Relaxed structures: Y2Si2O7

In Y2Si2O7, one Y atom in 8 was replaced by Sn, Ta or W. All runs used one cell of 44 atoms, in which the atoms and the lattice relaxed.

Sn substituting for Y in Y2Si2O7 (P21/m), 1 in 8, spin-polarized, relaxed in HSE06:
44
Lattice="2.6765 0.0128 6.9526 -0.0179 8.0696 0.0218 -10.0818 0.0227 0.0022" pbc="T T T"
O -6.201 4.713 0.239
O -1.154 7.349 0.244
O -1.117 4.699 0.329
O -6.258 7.388 0.255
Si -6.803 6.032 0.928
Si -1.733 6.044 0.993
O -8.38 5.996 1.279
O -3.312 6.047 1.296
Sn -9.427 4.021 1.646
Y -4.461 4.105 1.756
Y -4.487 8.009 1.76
Y 0.554 7.978 1.78
O -0.393 1.987 2.134
O -5.444 2.032 2.18
O -5.894 6.047 2.336
O -0.889 6.185 2.411
O -2.659 0.697 2.824
O -7.705 3.403 2.801
O -2.635 3.407 2.841
O -7.678 0.672 2.85
Si -6.838 2.037 2.973
Si -1.783 2.046 2.959
Si -5.633 6.064 3.989
Si -0.608 6.109 4.042
O -4.762 4.716 4.131
O -4.81 7.446 4.12
O 0.262 7.465 4.166
O 0.197 4.756 4.333
O -1.514 2.039 4.61
O -6.589 2.104 4.628
O -7.031 6.063 4.782
O -2.029 6.127 4.81
Y -7.976 0.086 5.211
Y -2.959 0.097 5.193
Y -8.053 4.032 5.221
Y -2.897 4.015 5.191
O -4.097 2.063 5.649
O 0.948 2.023 5.68
Si -0.618 2.023 6.026
Si -5.652 2.05 6.016
O -6.237 0.731 6.716
O -1.217 0.692 6.703
O -1.2 3.347 6.729
O -6.221 3.395 6.728

Sn substituting for Y in Y2Si2O7 (P21/m), 1 in 8, spin-polarized, relaxed in PBEsol:
44
Lattice="2.6578 0.0078 6.9221 -0.0166 8.0427 0.0155 -10.0567 0.0209 0.0197" pbc="T T T"
O -6.203 4.683 0.238
O -1.166 7.343 0.224
O -6.241 7.377 0.245
O -1.142 4.668 0.299
Si -6.805 6.019 0.918
Si -1.757 6.025 0.962
O -8.388 6 1.283
O -3.341 6.029 1.282
Sn 0.626 4.001 1.666
Y -4.482 4.101 1.763
Y 0.525 7.947 1.773
Y -4.497 7.972 1.761
O -0.389 1.983 2.116
O -5.414 2.018 2.165
O -5.885 6.033 2.333
O -0.903 6.16 2.386
O -7.668 0.654 2.838
O -2.653 0.67 2.812
O -7.662 3.417 2.816
O -2.644 3.41 2.829
Si -1.79 2.039 2.94
Si -6.817 2.023 2.961
Si -5.625 6.044 3.997
Si -0.61 6.07 4.023
O -4.761 4.679 4.13
O -4.798 7.435 4.122
O 0.26 7.438 4.15
O 0.201 4.693 4.26
O -1.52 2.029 4.6
O -6.572 2.071 4.625
O -7.034 6.044 4.791
O -2.029 6.084 4.81
Y -7.942 0.09 5.199
Y -2.93 0.096 5.173
Y -8.003 3.997 5.204
Y -2.888 3.984 5.174
O -4.067 2.044 5.646
O 0.963 2.014 5.658
Si -5.628 2.035 6.024
Si -0.609 2.017 6.021
O -6.226 0.709 6.723
O -1.213 0.674 6.694
O -6.212 3.398 6.707
O -1.202 3.352 6.717

Sn substituting for Y in Y2Si2O7 (P21/m), 1 in 8, spin-polarized, relaxed in r2SCAN:
44
Lattice="2.6651 0.0124 6.9429 -0.0185 8.0794 0.0215 -10.0591 0.0235 0.01" pbc="T T T"
O -6.199 4.717 0.238
O -1.161 7.355 0.24
O -1.122 4.698 0.33
O -6.257 7.399 0.255
Si -6.802 6.04 0.925
Si -1.742 6.048 0.989
O -8.381 6.004 1.275
O -3.322 6.053 1.29
Sn -9.419 4.026 1.653
Y -4.468 4.111 1.762
Y -4.49 8.016 1.762
Y 0.542 7.984 1.78
O -0.386 1.993 2.118
O -5.421 2.032 2.177
O -5.9 6.055 2.34
O -0.906 6.188 2.413
O -7.654 0.669 2.846
O -2.644 0.694 2.816
O -7.676 3.413 2.799
O -2.625 3.415 2.834
Si -6.817 2.039 2.971
Si -1.775 2.051 2.951
Si -5.631 6.072 3.993
Si -0.619 6.119 4.045
O -4.762 4.72 4.137
O -4.816 7.462 4.125
O 0.25 7.479 4.166
O 0.173 4.758 4.349
O -1.496 2.042 4.601
O -6.563 2.104 4.625
O -7.031 6.07 4.788
O -2.042 6.141 4.812
Y -7.946 0.087 5.209
Y -2.948 0.104 5.186
Y -8.028 4.033 5.217
Y -2.876 4.022 5.183
O -4.076 2.072 5.649
O 0.96 2.022 5.679
Si -0.608 2.023 6.025
Si -5.631 2.057 6.02
O -6.214 0.734 6.72
O -1.208 0.688 6.698
O -1.191 3.349 6.73
O -6.206 3.404 6.726

Ta substituting for Y in Y2Si2O7 (P21/m), 1 in 8, spin-polarized, relaxed in HSE06:
44
Lattice="2.6665 -0.0029 6.9117 0.0017 8.0234 -0.004 -10.0639 -0.0021 0.0099" pbc="T T T"
O -6.2 4.684 0.225
O -6.213 7.341 0.228
O -1.156 7.301 0.233
O -1.128 4.622 0.286
Si -6.805 6.005 0.91
Si -1.727 5.97 0.932
O -8.369 6.002 1.269
O -3.285 5.999 1.3
Y -4.485 4.072 1.739
Y -4.455 7.959 1.736
Y 0.559 7.974 1.74
Ta 0.589 4.108 1.752
O -0.358 2.072 2.133
O -5.453 2.007 2.17
O -5.882 6.015 2.313
O -0.769 5.952 2.304
O -2.578 0.649 2.773
O -7.74 3.357 2.767
O -2.683 3.354 2.825
O -7.669 0.64 2.866
Si -1.76 2.041 2.922
Si -6.851 2.024 2.96
Si -5.619 6.023 3.961
Si -0.556 5.986 3.957
O 0.286 4.616 4.079
O -4.781 4.658 4.108
O -4.761 7.384 4.083
O 0.273 7.358 4.095
O -1.52 2.011 4.58
O -6.569 2.109 4.618
O -1.961 6.004 4.733
O -7.01 6.02 4.763
Y -7.967 0.063 5.19
Y -2.924 0.066 5.163
Y -2.935 3.94 5.156
Y -7.964 3.953 5.202
O -4.099 2.009 5.648
O 0.95 2 5.635
Si -5.654 2.029 6.036
Si -0.612 2.01 5.986
O -6.244 0.674 6.67
O -1.203 0.677 6.669
O -1.194 3.341 6.671
O -6.226 3.329 6.801

Ta substituting for Y in Y2Si2O7 (P21/m), 1 in 8, spin-polarized, relaxed in PBEsol:
44
Lattice="2.6382 -0.0054 6.8729 -0.001 7.9925 -0.0059 -10.0239 0.0012 0.0356" pbc="T T T"
O -6.197 4.653 0.223
O -6.195 7.33 0.22
O -1.166 7.278 0.22
O -1.127 4.577 0.285
Si -1.744 5.938 0.915
Si -6.807 5.989 0.896
O -8.378 5.987 1.263
O -3.308 5.973 1.294
Y -4.508 4.065 1.748
Y -4.462 7.921 1.738
Y 0.516 7.935 1.743
Ta 0.568 4.107 1.751
O -0.335 2.077 2.105
O -5.428 1.994 2.154
O -0.774 5.92 2.294
O -5.877 5.998 2.31
O -2.556 0.631 2.747
O -7.726 3.354 2.768
O -2.692 3.358 2.806
O -7.646 0.611 2.865
Si -1.751 2.045 2.89
Si -6.832 2.009 2.952
Si -5.612 6.007 3.966
Si -0.566 5.957 3.959
O -4.785 4.622 4.108
O 0.27 4.569 4.071
O 0.253 7.347 4.089
O -4.751 7.378 4.079
O -1.518 2.011 4.561
O -6.546 2.093 4.618
O -1.983 5.978 4.731
O -7.013 6.005 4.77
Y -2.894 0.077 5.132
Y -2.92 3.915 5.13
Y -7.928 0.076 5.185
Y -7.916 3.935 5.193
O -4.066 1.998 5.645
O 0.963 1.997 5.616
Si -5.626 2.018 6.047
Si -0.604 2.011 5.976
O -6.225 0.655 6.678
O -1.202 0.666 6.652
O -1.2 3.349 6.655
O -6.213 3.328 6.807

Ta substituting for Y in Y2Si2O7 (P21/m), 1 in 8, spin-polarized, relaxed in r2SCAN:
44
Lattice="2.6534 -0.0044 6.9012 0.002 8.031 -0.0058 -10.0431 -0.0025 0.0209" pbc="T T T"
O -6.203 4.688 0.224
O -1.166 7.303 0.226
O -6.207 7.351 0.225
O -1.136 4.617 0.286
Si -6.805 6.014 0.905
Si -1.736 5.971 0.927
O -8.371 6.011 1.261
O -3.295 6.002 1.299
Y -4.495 4.076 1.744
Y -4.457 7.965 1.737
Y 0.537 7.98 1.743
Ta 0.582 4.115 1.751
O -0.346 2.083 2.125
O -5.437 2.005 2.166
O -5.89 6.023 2.317
O -0.78 5.957 2.304
O -2.556 0.643 2.761
O -7.718 3.363 2.771
O -2.679 3.357 2.817
O -7.651 0.635 2.864
Si -1.751 2.045 2.914
Si -6.834 2.021 2.962
Si -5.619 6.031 3.964
Si -0.565 5.987 3.957
O 0.266 4.607 4.082
O -4.789 4.658 4.114
O -4.763 7.396 4.088
O 0.26 7.365 4.099
O -1.505 2.014 4.572
O -6.544 2.102 4.619
O -1.973 6.008 4.732
O -7.011 6.028 4.768
Y -2.924 3.941 5.149
Y -7.945 0.064 5.192
Y -2.907 0.067 5.154
Y -7.938 3.956 5.201
O 0.959 2.003 5.633
O -4.08 2.008 5.653
Si -5.635 2.028 6.044
Si -0.603 2.014 5.985
O -6.227 0.674 6.681
O -1.193 0.677 6.666
O -1.19 3.346 6.669
O -6.21 3.334 6.804
